Relaxed structures: CsPbBr3

In CsPbBr3, every Br atom was replaced by Cl or I. Each began in the structure of CsPbBr3, and the atoms and the lattice relaxed within its symmetry.

CsPbBr3 (Pm-3m), unstable to distortion according to a learned potential, relaxed in TPSS (VASP):
{"group": "Pm-3m", "cell": {"a": 6.016}, "sites": [["Br", "3c", 0, 0.5, 0.5], ["Cs", "1a", 0, 0, 0], ["Pb", "1b", 0.5, 0.5, 0.5]]}

CsPbBr3 (Pm-3m), unstable to distortion according to a learned potential, relaxed in vdW-DF2 (SIESTA):
{"group": "Pm-3m", "cell": {"a": 6.093}, "sites": [["Br", "3c", 0, 0.5, 0.5], ["Cs", "1a", 0, 0, 0], ["Pb", "1b", 0.5, 0.5, 0.5]]}

CsPbCl3 (Pm-3m), unstable to distortion according to a learned potential, relaxed in vdW-DF2 (SIESTA):
{"group": "Pm-3m", "cell": {"a": 5.808}, "sites": [["Cl", "3c", 0, 0.5, 0.5], ["Cs", "1a", 0, 0, 0], ["Pb", "1b", 0.5, 0.5, 0.5]]}

CsPbI3 (Pm-3m), unstable to distortion according to a learned potential, relaxed in TPSS (VASP):
{"group": "Pm-3m", "cell": {"a": 6.414}, "sites": [["Cs", "1a", 0, 0, 0], ["I", "3c", 0, 0.5, 0.5], ["Pb", "1b", 0.5, 0.5, 0.5]]}

CsPbI3 (Pm-3m), unstable to distortion according to a learned potential, relaxed in vdW-DF2 (SIESTA):
{"group": "Pm-3m", "cell": {"a": 6.491}, "sites": [["Cs", "1a", 0, 0, 0], ["I", "3c", 0, 0.5, 0.5], ["Pb", "1b", 0.5, 0.5, 0.5]]}

CsPbI3 (Pm-3m), held on the lattice of CsPbBr3, relaxed in r2SCAN (our DFT code):
{"group": "Pm-3m", "cell": {"a": 5.945}, "sites": [["Cs", "1a", 0, 0, 0], ["I", "3c", 0, 0.5, 0.5], ["Pb", "1b", 0.5, 0.5, 0.5]]}

CsPbI3 (Pm-3m), held on the lattice of CsPbBr3, relaxed in vdW-DF2 (SIESTA):
{"group": "Pm-3m", "cell": {"a": 6.093}, "sites": [["Cs", "1a", 0, 0, 0], ["I", "3c", 0, 0.5, 0.5], ["Pb", "1b", 0.5, 0.5, 0.5]]}
